Relaxed structures: Hf2TiTaN

One point defect at a time was put into Hf2TiTaN: Ta-on-Ti antisite; Ti-on-Ta antisite; Hf-on-Ta antisite. The perfect cell has 30 atoms. Its lattice was held, and the atoms relaxed.

A neutral Ta-on-Ti antisite in Hf2TiTaN (P4/mmm), 30-atom cell, relaxed in r2SCAN:
{"group": "I4/mmm", "cell": {"a": 6.328, "c": 24.667}, "sites": [["Hf", "8f", 0.25, 0.25, 0.25], ["Hf", "16m", 0.2488, 0.2488, 0.4155], ["N", "4e", 0, 0, 0.0853], ["N", "4e", 0, 0, 0.2503], ["N", "4e", 0, 0, 0.4165], ["Ta", "2a", 0, 0, 0], ["Ta", "4c", 0, 0.5, 0], ["Ta", "8g", 0, 0.5, 0.1671], ["Ti", "2b", 0, 0, 0.5], ["Ti", "4e", 0, 0, 0.1673], ["Ti", "4e", 0, 0, 0.333]]}

A neutral Ta-on-Ti antisite in Hf2TiTaN (P4/mmm), 30-atom cell, relaxed in PBEsol:
{"group": "I4/mmm", "cell": {"a": 6.284, "c": 24.429}, "sites": [["Hf", "8f", 0.25, 0.25, 0.25], ["Hf", "16m", 0.2489, 0.2489, 0.4155], ["N", "4e", 0, 0, 0.0855], ["N", "4e", 0, 0, 0.2504], ["N", "4e", 0, 0, 0.4166], ["Ta", "2a", 0, 0, 0], ["Ta", "4c", 0, 0.5, 0], ["Ta", "8g", 0, 0.5, 0.1672], ["Ti", "2b", 0, 0, 0.5], ["Ti", "4e", 0, 0, 0.1674], ["Ti", "4e", 0, 0, 0.333]]}

A neutral Ta-on-Ti antisite in Hf2TiTaN (P4/mmm), 30-atom cell, relaxed in r2SCAN+SOC:
{"group": "I4/mmm", "cell": {"a": 6.322, "c": 24.685}, "sites": [["Hf", "8f", 0.25, 0.25, 0.25], ["Hf", "16m", 0.2488, 0.2488, 0.4156], ["N", "4e", 0, 0, 0.0853], ["N", "4e", 0, 0, 0.2503], ["N", "4e", 0, 0, 0.4165], ["Ta", "2a", 0, 0, 0], ["Ta", "4c", 0, 0.5, 0], ["Ta", "8g", 0, 0.5, 0.1671], ["Ti", "2b", 0, 0, 0.5], ["Ti", "4e", 0, 0, 0.1672], ["Ti", "4e", 0, 0, 0.333]]}

A neutral Ti-on-Ta antisite in Hf2TiTaN (P4/mmm), 30-atom cell, relaxed in r2SCAN:
{"group": "I4/mmm", "cell": {"a": 6.328, "c": 24.667}, "sites": [["Hf", "8f", 0.25, 0.25, 0.25], ["Hf", "16m", 0.25, 0.25, 0.4162], ["N", "4d", 0, 0.5, 0.25], ["N", "8g", 0, 0.5, 0.0829], ["Ta", "2b", 0, 0, 0.5], ["Ta", "4e", 0, 0, 0.1666], ["Ta", "4e", 0, 0, 0.3335], ["Ti", "2a", 0, 0, 0], ["Ti", "4c", 0, 0.5, 0], ["Ti", "8g", 0, 0.5, 0.1667]]}

A neutral Ti-on-Ta antisite in Hf2TiTaN (P4/mmm), 30-atom cell, relaxed in PBEsol:
{"group": "I4/mmm", "cell": {"a": 6.284, "c": 24.429}, "sites": [["Hf", "8f", 0.25, 0.25, 0.25], ["Hf", "16m", 0.25, 0.25, 0.4163], ["N", "4d", 0, 0.5, 0.25], ["N", "8g", 0, 0.5, 0.083], ["Ta", "2b", 0, 0, 0.5], ["Ta", "4e", 0, 0, 0.1666], ["Ta", "4e", 0, 0, 0.3335], ["Ti", "2a", 0, 0, 0], ["Ti", "4c", 0, 0.5, 0], ["Ti", "8g", 0, 0.5, 0.1667]]}

A neutral Ti-on-Ta antisite in Hf2TiTaN (P4/mmm), 30-atom cell, relaxed in r2SCAN+SOC:
{"group": "I4/mmm", "cell": {"a": 6.322, "c": 24.685}, "sites": [["Hf", "8f", 0.25, 0.25, 0.25], ["Hf", "16m", 0.2499, 0.2499, 0.4163], ["N", "4d", 0, 0.5, 0.25], ["N", "8g", 0, 0.5, 0.0829], ["Ta", "2b", 0, 0, 0.5], ["Ta", "4e", 0, 0, 0.1666], ["Ta", "4e", 0, 0, 0.3335], ["Ti", "2a", 0, 0, 0], ["Ti", "4c", 0, 0.5, 0], ["Ti", "8g", 0, 0.5, 0.1667]]}

A neutral Hf-on-Ta antisite in Hf2TiTaN (P4/mmm), 30-atom cell, relaxed in r2SCAN:
{"group": "I4/mmm", "cell": {"a": 6.328, "c": 24.667}, "sites": [["Hf", "2a", 0, 0, 0], ["Hf", "8f", 0.25, 0.25, 0.25], ["Hf", "16m", 0.2483, 0.2483, 0.4151], ["N", "4d", 0, 0.5, 0.25], ["N", "8g", 0, 0.5, 0.0833], ["Ta", "2b", 0, 0, 0.5], ["Ta", "4e", 0, 0, 0.1667], ["Ta", "4e", 0, 0, 0.3328], ["Ti", "4c", 0, 0.5, 0], ["Ti", "8g", 0, 0.5, 0.1671]]}

A neutral Hf-on-Ta antisite in Hf2TiTaN (P4/mmm), 30-atom cell, relaxed in PBEsol:
{"group": "I4/mmm", "cell": {"a": 6.284, "c": 24.429}, "sites": [["Hf", "2a", 0, 0, 0], ["Hf", "8f", 0.25, 0.25, 0.25], ["Hf", "16m", 0.2483, 0.2483, 0.4152], ["N", "4d", 0, 0.5, 0.25], ["N", "8g", 0, 0.5, 0.0833], ["Ta", "2b", 0, 0, 0.5], ["Ta", "4e", 0, 0, 0.1667], ["Ta", "4e", 0, 0, 0.3327], ["Ti", "4c", 0, 0.5, 0], ["Ti", "8g", 0, 0.5, 0.167]]}

A neutral Hf-on-Ta antisite in Hf2TiTaN (P4/mmm), 30-atom cell, relaxed in r2SCAN+SOC:
{"group": "I4/mmm", "cell": {"a": 6.322, "c": 24.685}, "sites": [["Hf", "2a", 0, 0, 0], ["Hf", "8f", 0.25, 0.25, 0.25], ["Hf", "16m", 0.2483, 0.2483, 0.4151], ["N", "4d", 0, 0.5, 0.25], ["N", "8g", 0, 0.5, 0.0833], ["Ta", "2b", 0, 0, 0.5], ["Ta", "4e", 0, 0, 0.1667], ["Ta", "4e", 0, 0, 0.3328], ["Ti", "4c", 0, 0.5, 0], ["Ti", "8g", 0, 0.5, 0.1671]]}
